Relaxed structures: LuTaO4

In LuTaO4, one Lu atom in 4 was replaced by Na or Mo. All runs used one cell of 24 atoms, in which the atoms and the lattice relaxed.

Na substituting for Lu in LuTaO4 (P2/c), 1 in 4, spin-polarized, relaxed in r2SCAN (VASP):
24
Lattice="4.4992 0 5.2439 -5.0658 5.4319 0.0504 -5.0658 -5.4319 0.0504" pbc="T T T"
O -6.367 -3.068 0.117
O -3.67 3.066 0.067
O -6.467 2.478 0.197
O -8.951 0.445 0.602
O -3.691 0.295 0.681
Ta -2.675 -3.791 1.349
Lu -0.167 -1.283 1.296
Ta -2.675 1.776 1.349
Lu -5.182 -1.283 1.401
O -1.659 0.295 2.016
O -6.529 0.445 2.197
O -3.948 -2.954 2.551
O -4.048 2.364 2.631
O -1.679 3.066 2.63
O -1.602 -2.385 2.786
O 0.973 -0.443 3.039
O -4.19 -0.449 3.274
Ta -2.947 -1.63 4.039
Lu -5.491 1.274 4.021
Na -0.425 1.256 3.971
Ta -2.969 3.802 3.953
O 3.34 -0.449 4.668
O -1.823 -0.443 4.903
O 0.753 -2.385 5.155

Na substituting for Lu in LuTaO4 (P2/c), 1 in 4, spin-polarized, relaxed in PBEsol (VASP):
24
Lattice="4.4977 0 5.2092 -5.0652 5.3923 0.051 -5.0652 -5.3923 0.051" pbc="T T T"
O -6.376 -3.047 0.111
O -3.672 3.04 0.067
O -6.459 2.48 0.198
O -8.947 0.431 0.598
O -3.735 0.29 0.661
Ta -2.675 -3.744 1.341
Lu -0.156 -1.272 1.298
Ta -2.675 1.72 1.341
Lu -5.193 -1.272 1.383
O -1.614 0.29 2.02
O -6.532 0.431 2.185
O -3.955 -2.912 2.534
O -4.039 2.345 2.621
O -1.677 3.04 2.614
O -1.593 -2.382 2.768
O 0.987 -0.428 3.016
O -4.193 -0.426 3.246
Na -0.426 1.248 3.945
Ta -2.96 3.763 3.935
Ta -2.956 -1.63 4.007
Lu -5.491 1.272 3.996
O 3.342 -0.426 4.644
O -1.838 -0.428 4.874
O 0.741 -2.382 5.123

Mo substituting for Lu in LuTaO4 (P2/c), 1 in 4, spin-polarized, relaxed in r2SCAN (VASP):
24
Lattice="4.5785 0 5.3325 -4.9514 5.7353 -0.1257 -4.9514 -5.7353 -0.1257" pbc="T T T"
O -3.521 -2.339 0.172
O -3.533 3.479 0.206
O -8.753 0.646 0.333
O -3.801 0.71 0.391
Lu -5.051 -1.095 1.111
Ta -2.569 -3.895 1.239
Ta -2.569 1.877 1.239
Lu -0.087 -1.095 1.367
O -6.288 0.646 1.893
O -1.337 0.71 2.087
O -1.617 -2.339 2.306
O -1.604 3.479 2.271
O -3.767 2.357 2.745
O -3.769 -3.488 2.834
O -3.997 -0.654 3.008
O 0.992 -0.625 3.246
Ta -2.819 -1.871 3.833
Lu -5.231 1.114 3.779
Mo -0.28 0.929 3.905
Ta -2.692 3.864 3.852
O -1.551 -0.625 4.564
O 3.437 -0.654 4.803
O -1.744 -3.378 4.94
O -1.741 2.247 4.85

Mo substituting for Lu in LuTaO4 (P2/c), 1 in 4, spin-polarized, relaxed in PBEsol (VASP):
24
Lattice="4.5631 0 5.3175 -4.9261 5.7214 -0.1327 -4.9261 -5.7214 -0.1327" pbc="T T T"
O -3.5 -2.333 0.177
O -3.52 3.477 0.217
O -8.714 0.641 0.319
O -3.789 0.724 0.362
Lu -5.029 -1.077 1.079
Ta -2.554 -3.88 1.23
Ta -2.554 1.88 1.23
Lu -0.079 -1.077 1.381
O -6.246 0.641 1.875
O -1.319 0.724 2.097
O -1.588 3.477 2.242
O -1.608 -2.333 2.282
O -3.749 2.355 2.738
O -3.752 -3.504 2.837
O -3.983 -0.66 2.973
O 0.995 -0.612 3.262
Ta -2.809 -1.878 3.811
Lu -5.198 1.098 3.756
Ta -2.662 3.844 3.834
Mo -0.272 0.912 3.889
O -1.539 -0.612 4.516
O 3.439 -0.66 4.804
O -1.719 2.217 4.808
O -1.722 -3.367 4.907
